Relaxed structures: CrCu7

In CrCu7, one Cr atom in 4 was replaced by V, Mn or Fe. All runs used one cell of 32 atoms, in which the atoms and the lattice relaxed.

CrCu7 (Fm-3m), spin-polarized, relaxed in PBEsol:
{"group": "Fm-3m", "cell": {"a": 7.213}, "sites": [["Cr", "4a", 0, 0, 0], ["Cu", "4b", 0, 0, 0.5], ["Cu", "24d", 0, 0.25, 0.25]]}

V substituting for Cr in CrCu7 (Fm-3m), 1 in 4, spin-polarized, relaxed in PBEsol:
{"group": "Pm-3m", "cell": {"a": 7.216}, "sites": [["Cr", "3c", 0, 0.5, 0.5], ["Cu", "1b", 0.5, 0.5, 0.5], ["Cu", "3d", 0, 0, 0.5], ["Cu", "12i", 0, 0.2498, 0.2498], ["Cu", "12j", 0.2501, 0.2501, 0.5], ["V", "1a", 0, 0, 0]]}

V substituting for Cr in CrCu7 (Fm-3m), 1 in 4, spin-polarized, relaxed in r2SCAN:
{"group": "Pm-3m", "cell": {"a": 7.262}, "sites": [["Cr", "3c", 0, 0.5, 0.5], ["Cu", "1b", 0.5, 0.5, 0.5], ["Cu", "3d", 0, 0, 0.5], ["Cu", "12i", 0, 0.2497, 0.2497], ["Cu", "12j", 0.2501, 0.2501, 0.5], ["V", "1a", 0, 0, 0]]}

Mn substituting for Cr in CrCu7 (Fm-3m), 1 in 4, spin-polarized, relaxed in PBEsol:
{"group": "Pm-3m", "cell": {"a": 7.208}, "sites": [["Cr", "3c", 0, 0.5, 0.5], ["Cu", "1b", 0.5, 0.5, 0.5], ["Cu", "3d", 0, 0, 0.5], ["Cu", "12i", 0, 0.2492, 0.2492], ["Cu", "12j", 0.2498, 0.2498, 0.5], ["Mn", "1a", 0, 0, 0]]}

Mn substituting for Cr in CrCu7 (Fm-3m), 1 in 4, spin-polarized, relaxed in r2SCAN:
{"group": "Pm-3m", "cell": {"a": 7.256}, "sites": [["Cr", "3c", 0, 0.5, 0.5], ["Cu", "1b", 0.5, 0.5, 0.5], ["Cu", "3d", 0, 0, 0.5], ["Cu", "12i", 0, 0.2493, 0.2493], ["Cu", "12j", 0.2499, 0.2499, 0.5], ["Mn", "1a", 0, 0, 0]]}

Fe substituting for Cr in CrCu7 (Fm-3m), 1 in 4, spin-polarized, relaxed in PBEsol:
{"group": "Pm-3m", "cell": {"a": 7.197}, "sites": [["Cr", "3c", 0, 0.5, 0.5], ["Cu", "1b", 0.5, 0.5, 0.5], ["Cu", "3d", 0, 0, 0.5], ["Cu", "12i", 0, 0.2477, 0.2477], ["Cu", "12j", 0.2493, 0.2493, 0.5], ["Fe", "1a", 0, 0, 0]]}

Fe substituting for Cr in CrCu7 (Fm-3m), 1 in 4, spin-polarized, relaxed in r2SCAN:
{"group": "Pm-3m", "cell": {"a": 7.244}, "sites": [["Cr", "3c", 0, 0.5, 0.5], ["Cu", "1b", 0.5, 0.5, 0.5], ["Cu", "3d", 0, 0, 0.5], ["Cu", "12i", 0, 0.2473, 0.2473], ["Cu", "12j", 0.2492, 0.2492, 0.5], ["Fe", "1a", 0, 0, 0]]}
